Magnetic moments of Nb5CrRu10C4 (P4/m)

The starting structure is that of Nb5CrRu10B4 (P4/m), with B replaced by C.

VASP relaxed the atoms and the lattice in PBE, with PBE PAW potentials (C, Cr_pv, Nb_pv, Ru_pv), a 520 eV cutoff, Gaussian smearing of 0.1 eV and 3×3×9 k-points along the computed cell's own vectors. The spins are collinear and spin–orbit coupling is left out, so no moment has an orbital part. An atom's moment is the part within a sphere round it, so the atoms' moments needn't add up to the cell's. In a test, such moments on V to Ni lay typically 0.2 to 0.4 μB from measured ordered moments.

Computing times, on virtual CPUs of a shared server
Method | k-points | Work | Runs | Total CPU time
PBE (VASP) | 3×3×9 | 1 cell of 20 atoms, relaxed | 3 | 64 min
A total includes any relaxation, mostly from another method's geometry, and further runs for band edges, spin states, other properties or references, whose cells and meshes can differ.

A machine-learned potential finds that the relaxed structure, once disturbed, distorts and gains about 13 meV per atom or more. The PBE formation energy is against the pure elements, each relaxed by the same method, and has no fitted corrections. In a test on known compounds, such values lay typically 0.05 eV per atom from measured enthalpies, and over 0.18 in one case of ten. It doesn't show whether the crystal is stable against other compounds.

The crystal is tetragonal (P4/m). Its 20-atom cell in POSCAR format:
Nb5CrRu10C4
1.0
9.5406 0 0
0 9.5406 0
0 0 2.8889
C Cr Nb Ru
4 1 5 10
Direct
0.8737 0.6166 0
0.1263 0.3834 0
0.6166 0.1263 0
0.3834 0.8737 0
0.5 0.5 0
0.6795 0.8182 0
0.3205 0.1818 0
0.8182 0.3205 0
0.1818 0.6795 0
0 0 0
0.7232 0.5661 0.5
0.2768 0.4339 0.5
0.7691 0.073 0.5
0.2309 0.927 0.5
0.5661 0.2768 0.5
0.4339 0.7232 0.5
0.073 0.2309 0.5
0.927 0.7691 0.5
0 0.5 0.5
0.5 0 0.5

Spin moments in μB, in the same order of atoms:
PBE: 0.01 0.01 0.01 0.01 2.50 0.02 0.02 0.02 0.02 −0.01 0.02 0.02 0.00 0.00 0.02 0.02 0.00 0.00 −0.02 −0.02

Property | Method and value
Net spin moment of the 20-atom cell | PBE gives 2.80 μB
Formation energy | PBE gives −0.021 eV/atom
Volume | PBE gives 13.15 Å³ per atom

In PBE the state given has parallel spins, and no gap or one of under 0.1 eV. Its spins started with sizes of 3 μB on Cr. The crystal was relaxed from a start with parallel spins. No other order was tried, so the true one is left open. The relaxation kept the symmetry of the atoms and their starting spins. Any distortions of under 0.02 Å were then averaged out.